Relaxed structures: RuNi2Cu2

Biaxial strain was applied to RuNi2Cu2 in the (100) plane. Positive strain is tensile. Indices refer to the conventional cell of the ordered crystal (C2/m). On the tetragonal axes of the simpler crystal in which Ni and Cu aren't told apart, (100) is of the type {100}. The atoms and the rest of the lattice relaxed, so that the only stress is the imposed one.

RuNi2Cu2 (C2/m), -3% biaxial strain in the (100) plane, spin-polarized, relaxed in PBEsol (VASP):
{"group": "C2/m", "cell": {"a": 7.939, "b": 3.44, "c": 5.49, "beta": 131.69}, "sites": [["Cu", "4i", 0.1963, 0.5, 0.0964], ["Ni", "4i", 0.1053, 0, 0.3056], ["Ru", "2d", 0, 0.5, 0.5]]}

RuNi2Cu2 (C2/m), -1.5% biaxial strain in the (100) plane, spin-polarized, relaxed in PBEsol (VASP):
{"group": "C2/m", "cell": {"a": 7.936, "b": 3.493, "c": 5.574, "beta": 132.83}, "sites": [["Cu", "4i", 0.1958, 0.5, 0.096], ["Ni", "4i", 0.1047, 0, 0.3066], ["Ru", "2d", 0, 0.5, 0.5]]}

RuNi2Cu2 (C2/m), +1.5% biaxial strain in the (100) plane, spin-polarized, relaxed in PBEsol (VASP):
{"group": "C2/m", "cell": {"a": 7.979, "b": 3.6, "c": 5.606, "beta": 133.96}, "sites": [["Cu", "4i", 0.0998, 0.5, 0.9049], ["Ni", "4i", 0.2051, 0, 0.309], ["Ru", "2c", 0, 0, 0.5]]}

RuNi2Cu2 (C2/m), +3% biaxial strain in the (100) plane, spin-polarized, relaxed in PBEsol (VASP):
{"group": "C2/m", "cell": {"a": 7.997, "b": 3.653, "c": 5.493, "beta": 133.2}, "sites": [["Cu", "4i", 0.0999, 0.5, 0.2941], ["Ni", "4i", 0.2066, 0, 0.103], ["Ru", "2c", 0, 0, 0.5]]}

RuNi2Cu2 (C2/m), +3% biaxial strain in the (100) plane, other dimensions held, spin-polarized, relaxed in PBEsol (VASP):
{"group": "C2/m", "cell": {"a": 8.067, "b": 3.653, "c": 5.715, "beta": 133.74}, "sites": [["Cu", "4i", 0.1005, 0.5, 0.9051], ["Ni", "4i", 0.2073, 0, 0.3125], ["Ru", "2c", 0, 0, 0.5]]}
